Relaxed structures: CaTlI3

In CaTlI3, a fraction x of the Ca atoms was replaced by Mg. Every composition used one cell of 10 atoms with 2 of these sites, and the atoms and the lattice relaxed.

CaTlI3 (P21/m), relaxed in LDA (GPAW):
{"group": "P2_1/m", "cell": {"a": 8.948, "b": 4.477, "c": 9.437, "beta": 95.86}, "sites": [["Ca", "2e", 0.1536, 0.75, 0.6577], ["I", "2e", 0.084, 0.75, 0.3247], ["I", "2e", 0.2959, 0.75, 0.9587], ["I", "2e", 0.3709, 0.25, 0.6015], ["Tl", "2e", 0.3872, 0.25, 0.2084]]}

CaTlI3 (P21/m), relaxed in vdW-DF3-opt1 (Quantum ESPRESSO):
{"group": "P2_1/m", "cell": {"a": 9.112, "b": 4.554, "c": 9.673, "beta": 96.06}, "sites": [["Ca", "2e", 0.1548, 0.75, 0.655], ["I", "2e", 0.0807, 0.75, 0.3258], ["I", "2e", 0.2877, 0.75, 0.9555], ["I", "2e", 0.3702, 0.25, 0.6007], ["Tl", "2e", 0.3868, 0.25, 0.2044]]}

CaTlI3 (P21/m), relaxed in r2SCAN+rVV10+SOC (our DFT code):
{"group": "P2_1/m", "cell": {"a": 9.185, "b": 4.584, "c": 9.748, "beta": 96.4}, "sites": [["Ca", "2e", 0.1567, 0.75, 0.6549], ["I", "2e", 0.0783, 0.75, 0.3262], ["I", "2e", 0.2898, 0.75, 0.956], ["I", "2e", 0.3713, 0.25, 0.603], ["Tl", "2e", 0.3848, 0.25, 0.2024]]}

CaMgTl2I6 (Pm), relaxed in rVV10 (our DFT code):
{"group": "Pm", "cell": {"a": 8.985, "b": 4.499, "c": 9.799, "beta": 96.18}, "sites": [["Ca", "1b", 0.1537, 0.5, 0.6501], ["I", "1a", 0.3786, 0, 0.5991], ["I", "1a", 0.7432, 0, 0.0581], ["I", "1a", 0.9088, 0, 0.6601], ["I", "1b", 0.0664, 0.5, 0.3248], ["I", "1b", 0.2769, 0.5, 0.9537], ["I", "1b", 0.6365, 0.5, 0.3926], ["Mg", "1a", 0.8368, 0, 0.3444], ["Tl", "1a", 0.3771, 0, 0.206], ["Tl", "1b", 0.622, 0.5, 0.8111]]}

CaMgTl2I6 (Pm), relaxed in LDA (GPAW):
{"group": "Pm", "cell": {"a": 8.841, "b": 4.357, "c": 9.398, "beta": 96.56}, "sites": [["Ca", "1b", 0.1527, 0.5, 0.6503], ["I", "1a", 0.3761, 0, 0.5956], ["I", "1a", 0.7229, 0, 0.0566], ["I", "1a", 0.9099, 0, 0.6653], ["I", "1b", 0.0621, 0.5, 0.3197], ["I", "1b", 0.2942, 0.5, 0.9555], ["I", "1b", 0.6375, 0.5, 0.3981], ["Mg", "1a", 0.839, 0, 0.3469], ["Tl", "1a", 0.387, 0, 0.2094], ["Tl", "1b", 0.6186, 0.5, 0.8026]]}

CaMgTl2I6 (Pm), relaxed in vdW-DF3-opt1 (Quantum ESPRESSO):
{"group": "Pm", "cell": {"a": 8.964, "b": 4.434, "c": 9.638, "beta": 96.49}, "sites": [["Ca", "1b", 0.1534, 0.5, 0.6489], ["I", "1a", 0.3762, 0, 0.5961], ["I", "1a", 0.7329, 0, 0.0588], ["I", "1a", 0.9112, 0, 0.6628], ["I", "1b", 0.0629, 0.5, 0.3225], ["I", "1b", 0.2841, 0.5, 0.953], ["I", "1b", 0.6378, 0.5, 0.3969], ["Mg", "1a", 0.8382, 0, 0.3472], ["Tl", "1a", 0.3845, 0, 0.2064], ["Tl", "1b", 0.6188, 0.5, 0.8074]]}

CaMgTl2I6 (Pm), relaxed in r2SCAN+rVV10+SOC (our DFT code):
{"group": "Pm", "cell": {"a": 9.041, "b": 4.448, "c": 9.71, "beta": 97.0}, "sites": [["Ca", "1b", 0.1551, 0.5, 0.6486], ["I", "1a", 0.3772, 0, 0.5979], ["I", "1a", 0.7319, 0, 0.0592], ["I", "1a", 0.913, 0, 0.661], ["I", "1b", 0.0596, 0.5, 0.3229], ["I", "1b", 0.2878, 0.5, 0.9536], ["I", "1b", 0.6378, 0.5, 0.3937], ["Mg", "1a", 0.836, 0, 0.3467], ["Tl", "1a", 0.38, 0, 0.2064], ["Tl", "1b", 0.6215, 0.5, 0.8102]]}

MgTlI3 (P21/m), relaxed in rVV10 (our DFT code):
{"group": "P2_1/m", "cell": {"a": 8.843, "b": 4.398, "c": 9.695, "beta": 96.61}, "sites": [["I", "2e", 0.0726, 0.75, 0.3351], ["I", "2e", 0.2556, 0.75, 0.9387], ["I", "2e", 0.3667, 0.25, 0.5999], ["Mg", "2e", 0.16, 0.75, 0.6471], ["Tl", "2e", 0.3757, 0.25, 0.1934]]}

MgTlI3 (P21/m), relaxed in LDA (GPAW):
{"group": "P2_1/m", "cell": {"a": 8.691, "b": 4.255, "c": 9.336, "beta": 97.34}, "sites": [["I", "2e", 0.0681, 0.75, 0.3294], ["I", "2e", 0.2762, 0.75, 0.9398], ["I", "2e", 0.3654, 0.25, 0.5945], ["Mg", "2e", 0.1588, 0.75, 0.6449], ["Tl", "2e", 0.3812, 0.25, 0.1991]]}

MgTlI3 (P21/m), relaxed in r2SCAN+rVV10+SOC (our DFT code):
{"group": "P2_1/m", "cell": {"a": 8.917, "b": 4.329, "c": 9.606, "beta": 97.61}, "sites": [["I", "2e", 0.0654, 0.75, 0.3327], ["I", "2e", 0.2692, 0.75, 0.9374], ["I", "2e", 0.3639, 0.25, 0.5969], ["Mg", "2e", 0.1605, 0.75, 0.6444], ["Tl", "2e", 0.3778, 0.25, 0.1949]]}
